Computed properties of Nd2Bi3SbO8I2 (I4mm)

This crystal was modelled from NdBi2O4I (P4/mmm) by replacing 25% of the Bi by Sb in an ordered pattern.

Method
Structure relaxed by PBEsol in the program VASP. Relaxed separately: the machine-learned potential SevenNet-0.

Computing times, on virtual CPUs of a shared Intel Xeon server
Method | k-points | One run
PBEsol (VASP) | 5×5×5 | 4.4 min on 16 CPUs
HSE06 (VASP) | 3×3×3 | 35 min on 16 CPUs
SevenNet-0 | n/a | under 1 s on 1 CPU
One run is the wall time to compute the 16-atom cell from scratch, at fixed geometry with those k-points, plus any analysis of its bands, orbitals and charges, which differs between methods.

PBEsol often misses the gap of magnetic compounds like this one. The formation energy's elemental references include the I2 molecule. PBEsol: Without U the 4f levels lie too near the Fermi level. The spins were started parallel, and another order may lie lower.

Structure
The crystal is tetragonal (I4mm). Its primitive cell in POSCAR format:
Nd2Bi3SbO8I2
1.0
-3.921 3.921 0
-3.921 -3.921 0
3.921 0 9.4642
O I Nd Sb Bi
8 2 2 1 3
Direct
0.3204 0.8204 0.1527
0.8323 0.3323 0.1527
0.6749 0.1749 0.8504
0.1755 0.6755 0.8504
0.8323 0.8204 0.1527
0.3204 0.3323 0.1527
0.1755 0.1749 0.8504
0.6749 0.6755 0.8504
0.2505 0.2505 0.501
0.7505 0.7505 0.501
0.9994 0.9994 0.9988
0.4994 0.4994 0.9988
0.1268 0.6268 0.2537
0.6341 0.1341 0.2681
0.3659 0.8659 0.7319
0.8672 0.3672 0.7343

Properties
Property | Method and value
Formation energy (eV/atom) | PBEsol gives −1.998, SevenNet-0 gives −1.952
Spin moment per atom (μB) | PBEsol gives 0.37
Volume per atom (Å³) | PBEsol gives 18.19, SevenNet-0 gives 19.38
Bulk modulus (GPa) | SevenNet-0 gives 52

It has no band gap in PBEsol, and the states at the Fermi level are mainly Nd f.

Stability
At 0 K, SevenNet-0 finds no imaginary vibration in a supercell of 64 atoms. Its PBEsol energy of mixing from NdBi2O4I and NdSb2O4I in the P4/mmm structure is −7 meV/atom.